Relaxed structures: Pd3Ni3Ge2Si

One point defect at a time was put into Pd3Ni3Ge2Si: Ge-on-Ni antisite; N interstitial. The perfect cell has 27 atoms. Its lattice was held, and the atoms relaxed.

Pd3Ni3Ge2Si (P31m), relaxed in r2SCAN:
{"group": "P31m", "cell": {"a": 6.212, "c": 3.514}, "sites": [["Ge", "2b", "1/3", "2/3", 0.9999], ["Ni", "3c", 0, 0.2462, 0], ["Pd", "3c", 0, 0.6065, 0.5001], ["Si", "1a", 0, 0, 0.5]]}

Pd3Ni3Ge2Si (started in P31m), relaxed in PBEsol:
{"group": "P-62m", "cell": {"a": 6.194, "c": 3.484}, "sites": [["Ge", "2c", "1/3", "2/3", 0], ["Ni", "3f", 0, 0.247, 0], ["Pd", "3g", 0, 0.6057, 0.5], ["Si", "1b", 0, 0, 0.5]]}

Pd3Ni3Ge2Si (started in P31m), relaxed in r2SCAN+rVV10:
{"group": "P-62m", "cell": {"a": 6.187, "c": 3.506}, "sites": [["Ge", "2d", "1/3", "2/3", 0.5], ["Ni", "3g", 0, 0.7538, 0.5], ["Pd", "3f", 0, 0.3943, 0], ["Si", "1a", 0, 0, 0]]}

A neutral Ge-on-Ni antisite in Pd3Ni3Ge2Si (P31m), 27-atom cell, relaxed in r2SCAN:
27
Lattice="6.2119 0 3.5143 -3.1059 5.3796 3.5143 -3.1059 -5.3796 3.5143" pbc="T T T"
Si -0.158 0 1.866
Ge 0.162 -3.375 3.449
Ge 0.162 3.375 3.449
Ge 3.123 -1.755 3.5
Ni 1.49 0 3.516
Ge 3.123 1.755 3.5
Ge -3.127 -1.808 3.585
Ni -0.82 -1.309 3.594
Ni -0.82 1.309 3.594
Ge -3.127 1.808 3.585
Pd -1.79 -3.381 5.191
Pd -1.79 3.381 5.191
Pd 1.308 -2.085 5.31
Si 0.04 0 5.3
Pd 3.684 0 5.302
Pd 1.308 2.085 5.31
Pd -2.492 0 5.359
Ni 2.346 -4.098 7.021
Ni -0.729 -1.37 6.974
Ge -4.69 0 6.973
Ni -0.729 1.37 6.974
Ni 2.346 4.098 7.021
Ni 1.527 0 7.096
Pd -2.551 0 8.68
Si -0.163 0 8.669
Pd 1.184 -2.154 8.797
Pd 1.184 2.154 8.797

A neutral Ge-on-Ni antisite in Pd3Ni3Ge2Si (P31m), 27-atom cell, relaxed in PBEsol:
27
Lattice="6.1942 0 3.4838 -3.0971 5.3644 3.4838 -3.0971 -5.3644 3.4838" pbc="T T T"
Si -0.169 0 1.846
Ge 0.17 -3.35 3.402
Ge 0.17 3.35 3.402
Ge 3.114 -1.742 3.457
Ni 1.487 0 3.469
Ge 3.114 1.742 3.457
Ge -3.125 -1.801 3.582
Ni -0.824 -1.303 3.574
Ni -0.824 1.303 3.574
Ge -3.125 1.801 3.582
Pd -1.772 -3.381 5.127
Pd -1.772 3.381 5.127
Pd 1.321 -2.078 5.265
Pd -2.471 0 5.326
Si 0.061 0 5.258
Pd 3.656 0 5.268
Pd 1.321 2.078 5.265
Ni -0.72 -1.377 6.906
Ge -4.658 0 6.887
Ni -0.72 1.377 6.906
Ni 2.328 -4.083 6.963
Ni 2.328 4.083 6.963
Ni 1.527 0 7.069
Pd -2.559 0 8.58
Si -0.181 0 8.597
Pd 1.161 -2.17 8.734
Pd 1.161 2.17 8.734

A neutral Ge-on-Ni antisite in Pd3Ni3Ge2Si (P31m), 27-atom cell, relaxed in r2SCAN+rVV10:
27
Lattice="6.1872 0 3.5057 -3.0936 5.3582 3.5057 -3.0936 -5.3582 3.5057" pbc="T T T"
Si -0.157 0 1.861
Ge 0.159 -3.363 3.438
Ge 0.159 3.363 3.438
Ge 3.111 -1.747 3.492
Ni 1.485 0 3.507
Ge 3.111 1.747 3.492
Ge -3.115 -1.8 3.577
Ni -0.817 -1.303 3.586
Ni -0.817 1.303 3.586
Ge -3.115 1.8 3.577
Pd -1.778 -3.363 5.178
Pd -1.778 3.363 5.178
Pd 1.304 -2.084 5.297
Pd -2.488 0 5.346
Si 0.041 0 5.286
Pd 3.665 0 5.289
Pd 1.304 2.084 5.297
Ni 2.338 -4.081 7.005
Ni -0.726 -1.365 6.956
Ge -4.673 0 6.956
Ni -0.726 1.365 6.956
Ni 2.338 4.081 7.005
Ni 1.522 0 7.078
Si -0.163 0 8.648
Pd -2.547 0 8.658
Pd 1.182 -2.149 8.777
Pd 1.182 2.149 8.777

A neutral N interstitial in Pd3Ni3Ge2Si (P31m), 27-atom cell, relaxed in r2SCAN:
28
Lattice="6.2119 0 3.5143 -3.1059 5.3796 3.5143 -3.1059 -5.3796 3.5143" pbc="T T T"
Si 0.045 -0.051 1.757
Ni -0.77 1.314 3.448
Ge -0.055 -3.548 3.475
Ge 3.094 -1.756 3.572
Ge -3.054 -1.719 3.598
Ni -0.751 -1.305 3.551
Ni 1.513 0.011 3.566
Ge 3.025 1.792 3.634
Pd -1.757 -3.33 5.288
Pd 1.241 -2.039 5.325
Si -0.018 0.043 5.288
Pd 3.788 -0.048 5.282
Pd -2.44 0.094 5.273
Pd 1.116 2.183 5.279
Pd -1.843 3.243 5.252
N 1.887 -4.246 5.376
Ge -3.122 -1.856 6.858
Ni -0.789 -1.297 7.019
Ni -4.716 0.008 6.972
Ni 1.533 0.056 7.01
Ni -0.823 1.413 7.041
Ge 3.11 1.816 6.955
Ni 2.344 4.085 6.992
Ni 2.361 -3.934 7.166
Pd 1.184 -2.11 8.748
Pd -2.701 -0.288 8.68
Pd 1.359 2.185 8.742
Si 0.098 0.01 8.757

A neutral N interstitial in Pd3Ni3Ge2Si (P31m), 27-atom cell, relaxed in PBEsol:
28
Lattice="6.1942 0 3.4838 -3.0971 5.3644 3.4838 -3.0971 -5.3644 3.4838" pbc="T T T"
Si 0.057 -0.066 1.745
Ni -0.766 1.316 3.4
Ge -0.038 -3.546 3.462
Ni -0.743 -1.311 3.529
Ni 1.519 0.003 3.545
Ge 3.087 -1.768 3.56
Ge -3.041 -1.721 3.571
Ge 3.032 1.775 3.598
Pd -1.744 -3.324 5.246
Pd 3.781 -0.056 5.241
Si -0.018 0.049 5.24
Pd -2.437 0.111 5.215
Pd 1.111 2.19 5.22
Pd -1.832 3.219 5.2
N 1.816 -4.203 5.336
Pd 1.24 -2.042 5.298
Ge -3.116 -1.842 6.775
Ni -4.696 0.009 6.901
Ni 1.534 0.063 6.949
Ge 3.1 1.818 6.876
Ni 2.334 4.074 6.923
Ni -0.796 -1.293 6.957
Ni -0.81 1.402 6.971
Ni 2.365 -3.932 7.121
Pd -2.698 -0.303 8.617
Pd 1.173 -2.087 8.658
Si 0.068 0.039 8.683
Pd 1.364 2.18 8.675

A neutral N interstitial in Pd3Ni3Ge2Si (P31m), 27-atom cell, relaxed in r2SCAN+rVV10:
28
Lattice="6.1872 0 3.5057 -3.0936 5.3582 3.5057 -3.0936 -5.3582 3.5057" pbc="T T T"
Si 0.047 -0.055 1.754
Ni -0.767 1.309 3.437
Ge -0.05 -3.536 3.471
Ni -0.747 -1.302 3.544
Ge 3.082 -1.753 3.565
Ge -3.042 -1.714 3.59
Ni 1.509 0.01 3.557
Ge 3.02 1.781 3.619
Pd -1.834 3.223 5.237
Pd -1.747 -3.315 5.275
Pd 1.238 -2.031 5.315
Si -0.018 0.045 5.274
Pd 3.769 -0.049 5.271
Pd -2.435 0.096 5.259
Pd 1.118 2.179 5.261
N 1.866 -4.216 5.365
Ge -3.111 -1.847 6.837
Ge 3.097 1.81 6.936
Ni -0.788 -1.292 7.001
Ni -4.697 0.008 6.952
Ni 1.527 0.058 6.995
Ni -0.813 1.404 7.02
Ni 2.333 4.07 6.973
Ni 2.357 -3.923 7.154
Pd 1.178 -2.102 8.724
Pd -2.694 -0.289 8.659
Si 0.088 0.014 8.737
Pd 1.355 2.181 8.725
